Crystal record: PdNi2BiIn6 (Pm)

This crystal was derived from PdNi2AgIn6 (Pm; itself made from Ni2In3 by substitution) by replacing Ag by Bi.

Structure relaxed by r2SCAN in the program VASP. Relaxed separately: PBEsol (VASP) and the machine-learned potential SevenNet-0.

Computing times, on virtual CPUs of a shared Intel Xeon server
Method | k-points | One run
r2SCAN (VASP) | 6×7×4 | not given
r2SCAN (GPAW) | 6×7×4 | 6.6 min on 8 CPUs
PBEsol (VASP) | 6×7×4 | not given
SevenNet-0 | n/a | under 1 s on 1 CPU
One run is the wall time to compute the 10-atom cell from scratch, at fixed geometry with those k-points, plus any analysis of its bands, orbitals and charges, which differs between methods.

An atom moved by 1.6 Å as the cell relaxed, so its bonds may not be those that it was built with. The cell's proportions changed by 58% as it relaxed. The properties listed below are for a state with no moment on Ni. The density of states is a broadened average over interpolated bands, and can be 20% or more from the value at the Fermi level itself.

The crystal is monoclinic (Pm). Its primitive cell in JSON:
{"lattice_angstrom": [[7.2313, 0.0, 1.0518], [0.0, 4.3831, 0.0], [1.5421, 0.0, 7.2993]], "species": ["Ni", "Ni", "Pd", "Bi", "In", "In", "In", "In", "In", "In"], "fractional": [[0.1917, 0.5, 0.1233], [0.9557, 0.5, 0.8762], [0.1789, 0.0, 0.6435], [0.5972, 0.0, 0.4794], [0.309, 0.0, 0.2462], [0.5779, 0.5, 0.0453], [0.0163, 0.0, 0.055], [0.3478, 0.5, 0.753], [0.7849, 0.0, 0.7841], [0.0405, 0.5, 0.494]]}

Property | Method and value
Formation energy (eV/atom) | r2SCAN gives −0.145, PBEsol gives −0.118, SevenNet-0 gives −0.154
Volume per atom (Å³) | r2SCAN gives 22.42, PBEsol gives 21.46, SevenNet-0 gives 22.12
Bulk modulus (GPa) | SevenNet-0 gives 52
Density of states at E_F (states/eV per atom) | r2SCAN gives 0.40, PBEsol gives 0.46

It has no band gap in r2SCAN.

At 0 K, SevenNet-0 finds no imaginary vibration in a supercell of 20 atoms.